Relaxed structures: Bi2Se2Te

One point defect at a time was put into a sheet of Bi2Se2Te: Te vacancy; Se-on-Te antisite. The perfect cell has 35 atoms. Its lattice was held, and the atoms relaxed.

A sheet of Bi2Se2Te, relaxed in PBEsol (CP2K):
35
Lattice="10.6128 -3.6764 0 -2.1226 11.0291 0 0 0 20.2581" pbc="T T F"
Se 8.49 -2.451 6.458
Se 2.123 1.225 6.458
Se 6.368 1.225 6.458
Se 0 4.902 6.458
Se 4.245 4.902 6.458
Se 8.49 4.902 6.458
Se 2.123 8.578 6.458
Bi 6.368 -1.225 7.995
Bi 0 2.451 7.995
Bi 4.245 2.451 7.995
Bi 8.49 2.451 7.995
Bi 2.123 6.127 7.995
Bi 6.368 6.127 7.995
Bi 0 9.804 7.995
Te 0 0 10.129
Te 4.245 0 10.129
Te 8.49 0 10.129
Te 2.123 3.676 10.129
Te 6.368 3.676 10.129
Te 0 7.353 10.129
Te 4.245 7.353 10.129
Bi 8.49 -2.451 12.263
Bi 2.123 1.225 12.263
Bi 6.368 1.225 12.263
Bi 0 4.902 12.263
Bi 4.245 4.902 12.263
Bi 8.49 4.902 12.263
Bi 2.123 8.578 12.263
Se 6.368 -1.225 13.8
Se 0 2.451 13.8
Se 4.245 2.451 13.8
Se 8.49 2.451 13.8
Se 2.123 6.127 13.8
Se 6.368 6.127 13.8
Se 0 9.804 13.8

A neutral Te vacancy in a sheet of Bi2Se2Te, 35-atom cell, relaxed in PBE (GPAW):
34
Lattice="10.6666 -3.695 0 -2.1333 11.085 0 0 0 20.2581" pbc="T T F"
Se 8.527 -2.462 6.447
Se 2.138 1.236 6.447
Se 8.535 4.921 6.447
Se 6.4 1.232 6.504
Se 0.018 4.814 6.58
Se 4.355 4.999 6.58
Se 2.027 8.662 6.58
Bi 6.351 -1.221 8.022
Bi -0.003 2.321 7.979
Bi 8.549 2.415 8.022
Bi 4.301 2.501 8.022
Bi 6.524 6.226 7.979
Bi -0.121 9.927 7.979
Bi 2.133 6.158 8.093
Te 4.244 0 10.115
Te 8.545 -0.02 10.115
Te 2.122 3.675 10.143
Te 6.411 3.715 10.115
Te -0.012 7.41 10.143
Te 4.289 7.39 10.143
Bi 6.4 1.232 12.165
Bi 4.233 4.889 12.236
Bi -0.015 4.975 12.236
Bi 2.183 8.611 12.236
Bi 8.654 -2.537 12.279
Bi 2.009 1.164 12.279
Bi 8.537 5.069 12.279
Se 6.506 -1.272 13.678
Se 4.178 2.391 13.678
Se 8.515 2.576 13.678
Se -0.002 2.469 13.811
Se 2.133 6.158 13.754
Se 6.396 6.154 13.811
Se 0.006 9.852 13.811

A neutral Te vacancy in a sheet of Bi2Se2Te, 35-atom cell, relaxed in PBEsol (CP2K):
34
Lattice="10.6128 -3.6764 0 -2.1226 11.0291 0 0 0 20.2581" pbc="T T F"
Se 8.482 -2.445 6.444
Se 2.132 1.23 6.444
Se 8.489 4.891 6.444
Se 6.368 1.225 6.479
Se 0.023 4.787 6.558
Se 4.333 4.98 6.558
Se 2.011 8.615 6.558
Bi 6.33 -1.221 8.017
Bi -0.001 2.31 8.025
Bi 8.505 2.416 8.017
Bi 4.268 2.481 8.017
Bi 6.491 6.197 8.025
Bi -0.122 9.876 8.025
Bi 2.123 6.127 8.069
Te 4.217 0.002 10.118
Te 8.503 -0.026 10.118
Te 2.107 3.653 10.14
Te 6.384 3.7 10.118
Te -0.012 7.378 10.14
Te 4.273 7.351 10.14
Bi 8.612 -2.523 12.233
Bi 2 1.156 12.233
Bi 6.368 1.225 12.19
Bi -0.015 4.937 12.241
Bi 4.222 4.872 12.241
Bi 8.492 5.043 12.233
Bi 2.16 8.574 12.241
Se 6.479 -1.263 13.7
Se 4.157 2.373 13.7
Se 8.467 2.566 13.7
Se 0.001 2.461 13.814
Se 2.123 6.127 13.78
Se 6.358 6.123 13.814
Se 0.009 9.798 13.814

A neutral Se-on-Te antisite in a sheet of Bi2Se2Te, 35-atom cell, relaxed in PBE (GPAW):
35
Lattice="10.6666 -3.695 0 -2.1333 11.085 0 0 0 20.2581" pbc="T T F"
Se 8.538 -2.476 6.51
Se 2.12 1.234 6.51
Se 6.4 1.232 6.477
Se 0.002 4.847 6.52
Se 8.542 4.938 6.51
Se 4.334 4.968 6.52
Se 2.064 8.66 6.52
Bi 6.389 -1.233 7.985
Bi 4.271 2.473 7.985
Bi 8.54 2.455 7.985
Bi 2.133 6.158 7.986
Bi -0.002 2.413 8.066
Bi 6.445 6.182 8.066
Bi -0.043 9.88 8.066
Se 0 0 10.129
Te 4.285 0.009 10.134
Te 8.516 0.012 10.134
Te 2.135 3.716 10.125
Te 6.398 3.674 10.134
Te 0.017 7.378 10.125
Te 4.248 7.381 10.125
Bi 8.576 -2.49 12.192
Bi 2.089 1.208 12.192
Bi 8.535 4.977 12.192
Bi 6.4 1.232 12.272
Bi -0.006 4.935 12.273
Bi 4.262 4.917 12.273
Bi 2.144 8.623 12.273
Se 6.47 -1.27 13.739
Se 4.199 2.422 13.739
Se -0.008 2.452 13.748
Se 8.531 2.543 13.739
Se 6.414 6.156 13.748
Se -0.005 9.866 13.748
Se 2.133 6.158 13.781

A neutral Se-on-Te antisite in a sheet of Bi2Se2Te, 35-atom cell, relaxed in PBEsol (CP2K):
35
Lattice="10.6128 -3.6764 0 -2.1226 11.0291 0 0 0 20.2581" pbc="T T F"
Se 8.499 -2.465 6.493
Se 2.106 1.225 6.493
Se 6.368 1.225 6.455
Se 0.002 4.815 6.502
Se 4.319 4.947 6.502
Se 8.498 4.916 6.493
Se 2.046 8.62 6.502
Bi 6.358 -1.228 7.989
Bi 8.497 2.444 7.989
Bi 4.248 2.46 7.989
Bi 2.123 6.127 7.981
Bi -0.003 2.396 8.083
Bi 6.417 6.153 8.083
Bi -0.047 9.834 8.083
Se 0 0 10.129
Te 4.264 0.008 10.133
Te 8.474 0.012 10.133
Te 2.125 3.697 10.125
Te 6.365 3.656 10.133
Te 0.017 7.34 10.125
Te 4.226 7.345 10.125
Bi 8.537 -2.481 12.175
Bi 2.073 1.2 12.175
Bi 8.493 4.957 12.175
Bi 6.368 1.225 12.277
Bi -0.007 4.909 12.269
Bi 4.243 4.892 12.269
Bi 2.132 8.581 12.269
Se 6.444 -1.267 13.756
Se -0.008 2.436 13.765
Se 4.171 2.405 13.756
Se 8.488 2.538 13.756
Se 2.123 6.127 13.803
Se 6.384 6.128 13.765
Se -0.009 9.817 13.765
